Relaxed structures: Sr2HgGe

Films of Sr2HgGe with (110) faces were cut to different thicknesses. Each has the bulk's composition, and bare surfaces. Indices refer to the conventional cell of the ordered crystal (Fm-3m). The in-plane lattice was held at the bulk's, and all atoms relaxed.

Sr2HgGe (Fm-3m), relaxed in PBEsol:
{"group": "Fm-3m", "cell": {"a": 7.708}, "sites": [["Ge", "4b", 0, 0, 0.5], ["Hg", "4a", 0, 0, 0], ["Sr", "8c", 0.25, 0.25, 0.25]]}

Sr2HgGe (Fm-3m), relaxed in r2SCAN+SOC:
{"group": "Fm-3m", "cell": {"a": 7.786}, "sites": [["Ge", "4b", 0, 0, 0.5], ["Hg", "4a", 0, 0, 0], ["Sr", "8c", 0.25, 0.25, 0.25]]}

The (110) surface of Sr2HgGe (Fm-3m), 5.5 Å film, relaxed in r2SCAN:
8
Lattice="5.5185 0 0 0 7.8043 0 0 0 15.7255" pbc="T T F"
Sr 0 1.86 6.446
Hg 2.759 3.902 6.43
Sr 0 5.945 6.446
Ge 2.759 0 6.876
Ge 0 3.902 8.85
Hg 0 0 9.295
Sr 2.759 2.043 9.28
Sr 2.759 5.762 9.28

The (110) surface of Sr2HgGe (Fm-3m), 5.5 Å film, relaxed in PBEsol:
8
Lattice="5.4503 0 0 0 7.7079 0 0 0 15.7255" pbc="T T F"
Sr 0 1.858 6.426
Sr 0 5.85 6.426
Hg 2.725 3.854 6.597
Ge 2.725 0 6.887
Ge 0 3.854 8.838
Hg 0 0 9.128
Sr 2.725 1.996 9.299
Sr 2.725 5.712 9.299

The (110) surface of Sr2HgGe (Fm-3m), 5.5 Å film, relaxed in r2SCAN+SOC:
8
Lattice="5.5053 0 0 0 7.7856 0 0 0 15.7255" pbc="T T F"
Sr 0 1.87 6.435
Sr 0 5.916 6.435
Hg 2.753 3.893 6.509
Ge 2.753 0 6.858
Ge 0 3.893 8.867
Hg 0 0 9.216
Sr 2.753 2.023 9.29
Sr 2.753 5.763 9.29

The (110) surface of Sr2HgGe (Fm-3m), 8.2 Å film, relaxed in r2SCAN:
12
Lattice="5.5185 0 0 0 7.8043 0 0 0 18.451" pbc="T T F"
Sr 0 1.847 6.465
Hg 2.759 3.902 6.499
Sr 0 5.957 6.465
Ge 2.759 0 6.55
Hg 0 0 9.225
Sr 2.759 1.93 9.225
Ge 0 3.902 9.225
Sr 2.759 5.874 9.225
Ge 2.759 0 11.9
Sr 0 1.847 11.986
Hg 2.759 3.902 11.952
Sr 0 5.957 11.986

The (110) surface of Sr2HgGe (Fm-3m), 8.2 Å film, relaxed in PBEsol:
12
Lattice="5.4503 0 0 0 7.7079 0 0 0 18.451" pbc="T T F"
Sr 0 1.838 6.492
Sr 0 5.87 6.492
Ge 2.725 0 6.574
Hg 2.725 3.854 6.557
Hg 0 0 9.225
Sr 2.725 1.907 9.225
Ge 0 3.854 9.225
Sr 2.725 5.801 9.225
Ge 2.725 0 11.877
Hg 2.725 3.854 11.894
Sr 0 1.838 11.959
Sr 0 5.87 11.959

The (110) surface of Sr2HgGe (Fm-3m), 8.2 Å film, relaxed in r2SCAN+SOC:
12
Lattice="5.5053 0 0 0 7.7856 0 0 0 18.451" pbc="T T F"
Ge 2.753 0 6.538
Sr 0 1.851 6.468
Hg 2.753 3.893 6.525
Sr 0 5.935 6.468
Hg 0 0 9.225
Sr 2.753 1.924 9.225
Ge 0 3.893 9.225
Sr 2.753 5.862 9.225
Ge 2.753 0 11.913
Hg 2.753 3.893 11.926
Sr 0 1.851 11.983
Sr 0 5.935 11.983

The (110) surface of Sr2HgGe (Fm-3m), 10.9 Å film, relaxed in r2SCAN:
16
Lattice="5.5185 0 0 0 7.8043 0 0 0 21.1764" pbc="T T F"
Sr 0 1.881 6.397
Sr 0 5.924 6.397
Hg 2.759 3.902 6.524
Ge 2.759 0 6.697
Ge 0 3.902 8.999
Hg 0 0 9.066
Sr 2.759 1.958 9.284
Sr 2.759 5.846 9.284
Sr 0 1.944 11.892
Sr 0 5.86 11.892
Hg 2.759 3.902 12.11
Ge 2.759 0 12.178
Ge 0 3.902 14.479
Hg 0 0 14.653
Sr 2.759 2.021 14.779
Sr 2.759 5.783 14.779

The (110) surface of Sr2HgGe (Fm-3m), 10.9 Å film, relaxed in PBEsol:
16
Lattice="5.4503 0 0 0 7.7079 0 0 0 21.1764" pbc="T T F"
Sr 0 1.871 6.426
Sr 0 5.837 6.426
Hg 2.725 3.854 6.643
Ge 2.725 0 6.748
Hg 0 0 9.049
Ge 0 3.854 9.014
Sr 2.725 1.931 9.319
Sr 2.725 5.777 9.319
Sr 0 1.923 11.858
Sr 0 5.785 11.858
Hg 2.725 3.854 12.127
Ge 2.725 0 12.162
Ge 0 3.854 14.428
Hg 0 0 14.534
Sr 2.725 1.983 14.751
Sr 2.725 5.725 14.751

The (110) surface of Sr2HgGe (Fm-3m), 10.9 Å film, relaxed in r2SCAN+SOC:
16
Lattice="5.5053 0 0 0 7.7856 0 0 0 21.1764" pbc="T T F"
Sr 0 1.886 6.397
Sr 0 5.899 6.397
Hg 2.753 3.893 6.565
Ge 2.753 0 6.698
Hg 0 0 9.049
Ge 0 3.893 8.999
Sr 2.753 1.952 9.294
Sr 2.753 5.834 9.294
Sr 0 1.941 11.883
Sr 0 5.844 11.883
Hg 2.753 3.893 12.127
Ge 2.753 0 12.177
Ge 0 3.893 14.479
Hg 0 0 14.612
Sr 2.753 2.006 14.78
Sr 2.753 5.779 14.78

The (110) surface of Sr2HgGe (Fm-3m), 13.6 Å film, relaxed in r2SCAN:
20
Lattice="5.5185 0 0 0 7.8043 0 0 0 23.9019" pbc="T T F"
Sr 0 1.862 6.407
Sr 0 5.943 6.407
Hg 2.759 3.902 6.46
Ge 2.759 0 6.593
Hg 0 0 9.133
Ge 0 3.902 9.085
Sr 2.759 1.938 9.214
Sr 2.759 5.866 9.214
Ge 2.759 0 11.951
Sr 0 1.925 11.951
Hg 2.759 3.902 11.951
Sr 0 5.879 11.951
Sr 2.759 1.938 14.688
Sr 2.759 5.866 14.688
Hg 0 0 14.769
Ge 0 3.902 14.817
Ge 2.759 0 17.309
Hg 2.759 3.902 17.441
Sr 0 1.862 17.495
Sr 0 5.943 17.495

The (110) surface of Sr2HgGe (Fm-3m), 13.6 Å film, relaxed in PBEsol:
20
Lattice="5.4503 0 0 0 7.7079 0 0 0 23.9019" pbc="T T F"
Sr 0 1.855 6.456
Sr 0 5.853 6.456
Hg 2.725 3.854 6.58
Ge 2.725 0 6.663
Hg 0 0 9.134
Ge 0 3.854 9.117
Sr 2.725 1.915 9.256
Sr 2.725 5.793 9.256
Ge 2.725 0 11.951
Sr 0 1.903 11.951
Hg 2.725 3.854 11.951
Sr 0 5.805 11.951
Sr 2.725 1.915 14.646
Sr 2.725 5.793 14.646
Hg 0 0 14.768
Ge 0 3.854 14.785
Ge 2.725 0 17.239
Hg 2.725 3.854 17.322
Sr 0 1.855 17.446
Sr 0 5.853 17.446

The (110) surface of Sr2HgGe (Fm-3m), 13.6 Å film, relaxed in r2SCAN+SOC:
20
Lattice="5.5053 0 0 0 7.7856 0 0 0 23.9019" pbc="T T F"
Sr 0 1.867 6.411
Sr 0 5.919 6.411
Hg 2.753 3.893 6.501
Ge 2.753 0 6.587
Hg 0 0 9.122
Ge 0 3.893 9.089
Sr 2.753 1.933 9.221
Sr 2.753 5.853 9.221
Ge 2.753 0 11.951
Sr 0 1.921 11.951
Hg 2.753 3.893 11.951
Sr 0 5.865 11.951
Sr 2.753 1.933 14.681
Sr 2.753 5.853 14.681
Hg 0 0 14.78
Ge 0 3.893 14.813
Ge 2.753 0 17.314
Hg 2.753 3.893 17.401
Sr 0 1.867 17.491
Sr 0 5.919 17.491
